Monoclinic Zn2Hg4TeSSe4 from first principles

This crystal was modelled from MgHg2SSe2 (Cmc21) by replacing Mg by Zn, then making a 1 + 1 superlattice of S and Te (001) planes (on the ordered crystal's own axes).

How was it computed?
We optimised the atoms and lattice with plane-wave r2SCAN in VASP, keeping the symmetry. We then ran the hybrid HSE06 (VASP) on the result. For comparison we relaxed it with PBEsol (VASP).

Computing times, on virtual CPUs of a shared Intel Xeon server
Method | k-points | One run
r2SCAN (VASP) | 4×4×4 | not given
r2SCAN (GPAW) | 4×4×4 | 12 min on 8 CPUs
PBEsol (VASP) | 4×4×4 | not given
r2SCANh (VASP) | 2×3×3 | not given
HSE06 (VASP) | 2×3×3 | not given
One run is the wall time to compute the 12-atom cell from scratch, at fixed geometry with those k-points, plus any analysis of its bands, orbitals and charges, which differs between methods.

Spin-orbit coupling is left out of the properties listed below, though the crystal holds Hg and Te. The formation energy's elemental references include the S8 molecule.

Where are the atoms?
{"space_group": "Cm (No. 8)", "abc_angstrom": [7.394, 12.745, 6.993], "angles": [90, 90.56, 90], "sites": [["Zn", "2a", 0.8476, 0, 0.0447], ["Zn", "2a", 0.1744, 0, 0.4926], ["Te", "2a", 0.8598, 0, 0.6647], ["S", "2a", 0.1479, 0, 0.1594], ["Se", "4b", 0.174, 0.341, 0.1297], ["Se", "4b", 0.3222, 0.1548, 0.6281], ["Hg", "4b", 0.1641, 0.3326, 0.5131], ["Hg", "4b", 0.3248, 0.1585, 0.0119]]}

Zn has 1 S at 2.34 to 2.35, 2 Se at 2.44 to 2.47 and 1 Te at 2.63 to 2.66 Å.

What does the calculation predict?
Property | Method and value
Band gap (eV) | r2SCAN gives 0.05, HSE06 gives 0.53, PBEsol gives 0.00
Formation energy (eV/atom) | r2SCAN gives −0.404, PBEsol gives −0.319
Volume per atom (Å³) | r2SCAN gives 27.45, PBEsol gives 26.87

The r2SCAN gap is so narrow that the bands may be crossed or inverted.

What is known of its stability?
At 0 K, the machine-learned potential MACE-MPA-0 finds no imaginary vibration at the zone centre.